Relaxed structures: ScAl

In ScAl, one Sc atom in 16 was replaced by Zr, Hf or Ta. All runs used one cell of 32 atoms, in which the atoms and the lattice relaxed.

ScAl (Pm-3m), relaxed in LAK (VASP):
{"group": "Pm-3m", "cell": {"a": 3.383}, "sites": [["Al", "1a", 0, 0, 0], ["Sc", "1b", 0.5, 0.5, 0.5]]}

Zr substituting for Sc in ScAl (Pm-3m), 1 in 16, relaxed in PBEsol (VASP):
{"group": "Fm-3m", "cell": {"a": 13.383}, "sites": [["Al", "32f", 0.1248, 0.1248, 0.1248], ["Al", "32f", 0.1254, 0.1254, 0.3746], ["Sc", "4a", 0, 0, 0], ["Sc", "8c", 0.25, 0.25, 0.25], ["Sc", "24d", 0, 0.25, 0.25], ["Sc", "24e", 0, 0, 0.2505], ["Zr", "4b", 0, 0, 0.5]]}

Hf substituting for Sc in ScAl (Pm-3m), 1 in 16, relaxed in PBEsol (VASP):
{"group": "Fm-3m", "cell": {"a": 13.372}, "sites": [["Al", "32f", 0.1247, 0.1247, 0.1247], ["Al", "32f", 0.125, 0.125, 0.375], ["Hf", "4b", 0, 0, 0.5], ["Sc", "4a", 0, 0, 0], ["Sc", "8c", 0.25, 0.25, 0.25], ["Sc", "24d", 0, 0.25, 0.25], ["Sc", "24e", 0, 0, 0.2509]]}

Ta substituting for Sc in ScAl (Pm-3m), 1 in 16, relaxed in PBEsol (VASP):
{"group": "Fm-3m", "cell": {"a": 13.337}, "sites": [["Al", "32f", 0.123, 0.123, 0.377], ["Al", "32f", 0.1242, 0.1242, 0.1242], ["Sc", "4a", 0, 0, 0], ["Sc", "8c", 0.25, 0.25, 0.25], ["Sc", "24d", 0, 0.25, 0.25], ["Sc", "24e", 0, 0, 0.2524], ["Ta", "4b", 0, 0, 0.5]]}

Ta substituting for Sc in ScAl (Pm-3m), 1 in 16, relaxed in LAK (VASP):
{"group": "Fm-3m", "cell": {"a": 13.493}, "sites": [["Al", "32f", 0.1231, 0.1231, 0.3769], ["Al", "32f", 0.1241, 0.1241, 0.1241], ["Sc", "4a", 0, 0, 0], ["Sc", "8c", 0.25, 0.25, 0.25], ["Sc", "24d", 0, 0.25, 0.25], ["Sc", "24e", 0, 0, 0.2524], ["Ta", "4b", 0, 0, 0.5]]}
